Relaxed structures: La2YO3

One point defect at a time was put into La2YO3: Y vacancy; La vacancy; Y-on-La antisite. The perfect cell has 24 atoms. Its lattice was held, and the atoms relaxed.

A neutral Y vacancy in La2YO3 (P-3m1), 24-atom cell, relaxed in r2SCAN (VASP):
{"group": "P-3m1", "cell": {"a": 7.021, "c": 8.961}, "sites": [["La", "2d", "1/3", "2/3", 0.6628], ["La", "6i", 0.1653, 0.3306, 0.3272], ["O", "1b", 0, 0, 0.5], ["O", "2d", "1/3", "2/3", 0.1358], ["O", "3f", 0, 0.5, 0.5], ["O", "6i", 0.1827, 0.3655, 0.8501], ["Y", "3e", 0, 0.5, 0]]}

A neutral Y vacancy in La2YO3 (P-3m1), 24-atom cell, relaxed in PBEsol (VASP):
{"group": "P-3m1", "cell": {"a": 6.969, "c": 8.808}, "sites": [["La", "2d", "1/3", "2/3", 0.6627], ["La", "6i", 0.165, 0.3301, 0.3261], ["O", "1b", 0, 0, 0.5], ["O", "2d", "1/3", "2/3", 0.1383], ["O", "3f", 0, 0.5, 0.5], ["O", "6i", 0.1813, 0.3626, 0.8491], ["Y", "3e", 0, 0.5, 0]]}

A neutral La vacancy in La2YO3 (P-3m1), 24-atom cell, relaxed in r2SCAN (VASP):
{"group": "P3m1", "cell": {"a": 7.021, "c": 8.961}, "sites": [["La", "1c", "2/3", "1/3", 0.677], ["La", "3d", 0.1645, 0.329, 0.6652], ["La", "3d", 0.5014, 0.0027, 0.3333], ["O", "1a", 0, 0, 0.8688], ["O", "1b", "1/3", "2/3", 0.4956], ["O", "1c", "2/3", "1/3", 0.1392], ["O", "3d", 0.1736, 0.3473, 0.1314], ["O", "3d", 0.3455, 0.1727, 0.4969], ["O", "3d", 0.5022, 0.0043, 0.8692], ["Y", "1b", "1/3", "2/3", 0.9914], ["Y", "3d", 0.33, 0.165, 0.0035]]}

A neutral La vacancy in La2YO3 (P-3m1), 24-atom cell, relaxed in PBEsol (VASP):
{"group": "P3m1", "cell": {"a": 6.969, "c": 8.808}, "sites": [["La", "1c", "2/3", "1/3", 0.6771], ["La", "3d", 0.1649, 0.3299, 0.6658], ["La", "3d", 0.5009, 0.0018, 0.332], ["O", "1a", 0, 0, 0.8636], ["O", "1b", "1/3", "2/3", 0.4977], ["O", "1c", "2/3", "1/3", 0.1414], ["O", "3d", 0.1733, 0.3466, 0.1342], ["O", "3d", 0.3451, 0.1726, 0.4998], ["O", "3d", 0.5013, 0.0027, 0.8641], ["Y", "1b", "1/3", "2/3", 0.9923], ["Y", "3d", 0.3302, 0.1651, 0.0035]]}

A neutral Y-on-La antisite in La2YO3 (P-3m1), 24-atom cell, relaxed in r2SCAN (VASP):
{"group": "P3m1", "cell": {"a": 7.021, "c": 8.961}, "sites": [["La", "1c", "2/3", "1/3", 0.6628], ["La", "3d", 0.0024, 0.5012, 0.3302], ["La", "3d", 0.1665, 0.333, 0.6704], ["O", "1a", 0, 0, 0.8689], ["O", "1b", "1/3", "2/3", 0.4977], ["O", "1c", "2/3", "1/3", 0.134], ["O", "3d", 0.0077, 0.5038, 0.8749], ["O", "3d", 0.1547, 0.3094, 0.1451], ["O", "3d", 0.3037, 0.1518, 0.4806], ["Y", "1a", 0, 0, 0.3264], ["Y", "1b", "1/3", "2/3", 0.0118], ["Y", "3d", 0.3332, 0.1666, 0.9983]]}

A neutral Y-on-La antisite in La2YO3 (P-3m1), 24-atom cell, relaxed in PBEsol (VASP):
{"group": "P3m1", "cell": {"a": 6.969, "c": 8.808}, "sites": [["La", "1c", "2/3", "1/3", 0.6642], ["La", "3d", 0.0009, 0.5005, 0.3293], ["La", "3d", 0.1668, 0.3336, 0.6707], ["O", "1a", 0, 0, 0.8648], ["O", "1b", "1/3", "2/3", 0.4984], ["O", "1c", "2/3", "1/3", 0.1377], ["O", "3d", 0.0036, 0.5018, 0.867], ["O", "3d", 0.157, 0.3139, 0.1466], ["O", "3d", 0.3103, 0.1551, 0.4866], ["Y", "1a", 0, 0, 0.328], ["Y", "1b", "1/3", "2/3", 0.0074], ["Y", "3d", 0.3335, 0.1667, 0.9997]]}
